Relaxed structures: YScTa2O8

One point defect at a time was put into YScTa2O8: O vacancy (next to 2 Ta and 1 Y); Sc interstitial. The perfect cell has 24 atoms. Its lattice was held, and the atoms relaxed.

A neutral O vacancy (next to 2 Ta and 1 Y) in YScTa2O8 (P2), 24-atom cell, relaxed in PBEsol (GPAW):
23
Lattice="-4.5116 0 -5.2852 5.3972 0 -5.0246 -4.9544 -5.6457 -0.1303" pbc="T T T"
O -0.396 -0.576 -9.581
O -3.067 -4.963 -8.665
Ta -1.811 -3.847 -7.831
Y 0.67 -1.143 -7.711
O -5.541 -5.01 -7.039
O -0.883 -2.304 -6.711
O -3.125 -3.316 -6.394
O -3.265 -0.572 -5.974
O 1.642 -0.614 -5.768
Sc -4.491 -4.567 -5.274
Sc 0.449 -4.542 -5.189
Ta -2.029 -1.79 -5.214
Ta 2.936 -1.81 -5.062
O -0.822 -0.575 -4.424
O -5.956 -3.372 -4.3
O -0.976 -3.352 -4.127
O -3.208 -2.327 -3.743
O -3.457 -5.042 -3.493
Ta -2.247 -3.856 -2.629
Y 0.285 -1.216 -2.592
O -5.942 -4.995 -1.951
O -1.323 -2.305 -1.571
O -3.535 -3.358 -1.171

A neutral Sc interstitial in YScTa2O8 (P2), 24-atom cell, spin-polarized, relaxed in PBEsol (GPAW):
25
Lattice="-4.5116 0 -5.2852 5.3972 0 -5.0246 -4.9544 -5.6457 -0.1303" pbc="T T T"
O -0.382 -0.594 -9.576
O -2.781 -2.325 -8.8
O -3.046 -5.012 -8.673
Ta -1.813 -3.875 -7.797
Y 0.66 -1.025 -7.622
O -5.563 -4.957 -7.071
O -0.58 -5.012 -6.922
O -0.845 -2.325 -6.794
O -3.107 -3.398 -6.278
O -3.244 -0.594 -6.019
O 1.74 -0.54 -5.822
Sc -4.512 -4.776 -5.285
Sc -4.512 -2.102 -5.285
Sc 0.443 -4.64 -5.155
Ta -1.928 -1.912 -5.239
Ta 2.814 -1.912 -5.071
O -0.854 -0.54 -4.487
O -5.917 -3.398 -4.293
O -0.969 -3.389 -4.16
O -3.185 -2.211 -3.646
O -3.46 -4.957 -3.499
Y 0.225 -1.025 -2.688
Ta -2.256 -3.795 -2.643
O -1.326 -2.211 -1.639
O -3.542 -3.389 -1.125
